La5Ni6In11 (Cmmm)

The starting structure is Materials Project mp-1192186.

VASP relaxed the atoms and the lattice in PBE, with PBE PAW potentials (Ni_pv, In_d, La), a 520 eV cutoff, Gaussian smearing of 0.1 eV and 3×3×6 k-points along the computed cell's own vectors. The spins are collinear and spin–orbit coupling is left out, so no moment has an orbital part. An atom's moment is the part within a sphere round it, so the atoms' moments needn't add up to the cell's.

Computing times, on virtual CPUs of a shared server
Method | k-points | Work | Runs | Total CPU time
PBE (VASP) | 3×3×6 | 1 cell of 22 atoms, relaxed | 5 | 18 h
A total includes any relaxation, mostly from another method's geometry, and further runs for band edges, spin states, other properties or references, whose cells and meshes can differ.

The PBE formation energy is against the pure elements, each relaxed by the same method, and has no fitted corrections. In a test on known compounds, such values lay typically 0.05 eV per atom from measured enthalpies, and over 0.18 in one case of ten. It doesn't show whether the crystal is stable against other compounds.

The crystal is orthorhombic (Cmmm). Its 22-atom cell in fractional coordinates:
a, b, c = 10.464, 10.464, 4.486 Å; α, β, γ = 90°, 90°, 89.93°
Ni 0.2772 0.4434 0
Ni 0.7228 0.5566 0
Ni 0.5566 0.7228 0
Ni 0.4434 0.2772 0
Ni 0.0925 0.0925 0.5
Ni 0.9075 0.9075 0.5
In 0.1538 0.5365 0.5
In 0.8462 0.4635 0.5
In 0.4635 0.8462 0.5
In 0.5365 0.1538 0.5
In 0.6934 0.3066 0
In 0.3066 0.6934 0
In 0.1617 0.8383 0.5
In 0.8383 0.1617 0.5
In 0.2744 0.2744 0.5
In 0.7256 0.7256 0.5
In 0 0 0
La 0.0364 0.3116 0
La 0.9636 0.6884 0
La 0.6884 0.9636 0
La 0.3116 0.0364 0
La 0.5 0.5 0.5

Spin moments in μB, in the same order of atoms:
PBE: 0.00 0.00 0.00 0.00 0.00 0.00 0.00 0.00 0.00 0.00 0.00 0.00 0.00 0.00 0.00 0.00 0.00 0.00 0.00 0.00 0.00 0.00

Property | Method and value
Net spin moment of the 22-atom cell | PBE gives 0.00 μB
Formation energy | PBE gives −0.447 eV/atom
Volume | PBE gives 22.33 Å³ per atom

In PBE the state given has no atom with a moment of 0.1 μB or more, and no gap or one of under 0.1 eV. Its spins started with sizes of 1.5 μB on Ni. The crystal was first relaxed from a start with parallel spins, and two other patterns of signs were then tried at that geometry. Both ended with much the same moments as the first. An order that wasn't tried may lie lower. The relaxation kept the symmetry of the atoms and their starting spins. Any distortions of under 0.02 Å were then averaged out.